CrMnTe2 (P4/mmm)

The starting structure is that of CrTe (Fm-3m), with 1/2 of the Cr replaced by Mn in one ordered arrangement.

How was it computed?
PBE: plane-wave DFT (GPAW), gave the structure
PET-OMat-S: machine-learned potential, relaxed for itself

Computing times, on virtual CPUs of a shared server
Method | k-points | One run
PBE (GPAW) | 9×9×7 | 2.6 min on 2 CPUs
PET-OMat-S | n/a | under 1 s on 1 CPU
One run is the wall time to compute the 4-atom cell from scratch, at fixed geometry with those k-points, plus any analysis of its bands, orbitals and charges, which differs between methods.

The density of states is a broadened average over interpolated bands, and can be 20% or more from the value at the Fermi level itself. The formation energy's elemental references include antiferromagnetic fcc Mn. The Fermi velocity is from interpolated bands, which at times puts it 10 to 20% too low. The spins were started parallel, and another order may lie lower.

Where are the atoms?
data_CrMnTe2
_symmetry_space_group_name_H-M 'P4/mmm'
_symmetry_Int_Tables_number 123
_cell_length_a 4.046
_cell_length_b 4.046
_cell_length_c 5.727
_cell_angle_alpha 90
_cell_angle_beta 90
_cell_angle_gamma 90
loop_
_atom_site_label
_atom_site_fract_x
_atom_site_fract_y
_atom_site_fract_z
Cr1 0.5 0.5 0.5
Mn1 0 0 0
Te1 0 0 0.5
Te2 0.5 0.5 0

What does the calculation predict?
Property | PBE | PET-OMat-S
Formation energy (eV/atom) | 0.007 | −0.046
Spin moment per atom (μB) | 2.14 | n/a
Volume per atom (Å³) | 23.44 | 23.64
Bulk modulus (GPa) | n/a | 51
Density of states at E_F (states/eV per atom) | 0.51 | n/a
Highest phonon at Γ (cm⁻¹) | 167 | 163
Mean Fermi velocity (10⁵ m/s) | 5.7 | n/a

It has no band gap in PBE, and the states at the Fermi level are mainly Mn d and Cr d.

What is known of its stability?
At 0 K, PBE finds no imaginary vibration at the zone centre.